KBa2V3O9 (P-3m1)

The starting structure is that of KBa2Bi3O9 (P-3m1), with Bi replaced by V.

Method
VASP relaxed the atoms and the lattice in PBE+U, with PBE PAW potentials (O, K_sv, V_pv, Ba_sv_GW), a 520 eV cutoff, Gaussian smearing of 0.05 eV, U = 3.25 eV on V d and 5×5×3 k-points along the computed cell's own vectors. r2SCAN was run once at that geometry, with no U, from the same starting spins. The spins are collinear and spin–orbit coupling is left out, so no moment has an orbital part. An atom's moment is the part within a sphere round it, so the atoms' moments needn't add up to the cell's. In a test, such moments on V to Ni lay typically 0.2 to 0.4 μB from measured ordered moments. In a test, a search of spin orders like the one below ended with antiparallel spins for three in four known antiferromagnets, and with parallel ones for seven in eight ferromagnets.

Computing times, on virtual CPUs of a shared Intel Xeon server
Method | k-points | Work | Runs | Total CPU time
PBE+U (VASP) | 5×5×3 | 1 cell of 15 atoms, relaxed | 5 | 1.7 h
r2SCAN (VASP) | 5×5×3 | 1 cell of 15 atoms, fixed geometry | 1 | 20 min
A total includes any relaxation, mostly from another method's geometry, and further runs for band edges, spin states, other properties or references, whose cells and meshes can differ.

A machine-learned potential finds that the relaxed structure, once disturbed, distorts and gains about 38 meV per atom or more. The PBE+U formation energy is against the pure elements, each relaxed by the same method but with no U on V. It includes the fitted corrections of Wang et al. (2021) that the Materials Project uses: −0.687 eV for each O and −1.700 eV for each V. In a test on known compounds, such values lay typically 0.05 eV per atom from measured enthalpies, and over 0.18 in one case of ten. It doesn't show whether the crystal is stable against other compounds.

Results
Net spin moment of the 15-atom cell: PBE+U gives 0.00 μB, r2SCAN gives 0.00 μB
Formation energy: PBE+U gives −2.650 eV/atom
Volume: PBE+U gives 12.36 Å³ per atom

In PBE+U the state given has antiparallel spins that cancel, and a gap at the computed k-points. Its spins started with sizes of 3 μB on some of the V. The crystal was first relaxed from a start with parallel spins, and one other pattern of signs was then tried at that geometry. That lay 10 meV per atom of V below the first state, so it was relaxed in its turn and is the one given. The first had parallel spins, with a net moment of 2.00 μB for this cell. An order that wasn't tried may lie lower. The relaxation kept the symmetry of the atoms and their starting spins. Any distortions of under 0.02 Å were then averaged out. r2SCAN reached another spin state than PBE+U did.

Structure
The crystal is trigonal (P-3m1). Its 15-atom cell in fractional coordinates:
a, b, c = 5.609, 5.609, 6.806 Å; α, β, γ = 90°, 90°, 120°
O 0.8359 0.1641 0.6622
O 0.5 0.5 0
O 0.1641 0.8359 0.3378
O 0.6717 0.8359 0.3378
O 0.3283 0.1641 0.6622
O 0 0.5 0
O 0.8359 0.6717 0.6622
O 0.5 0 0
O 0.1641 0.3283 0.3378
K 0 0 0
V 0 0 0.5
V 0.6667 0.3333 0.8419
V 0.3333 0.6667 0.1581
Ba 0.6667 0.3333 0.3318
Ba 0.3333 0.6667 0.6682

Spin moments in μB, in the same order of atoms:
PBE+U: −0.01 0.00 0.01 0.01 −0.01 0.00 −0.01 0.00 0.01 0.00 0.00 0.94 −0.94 0.00 0.00
r2SCAN: −0.01 0.00 0.01 0.01 −0.01 0.00 −0.01 0.00 0.01 0.00 0.00 0.33 −0.33 0.00 0.00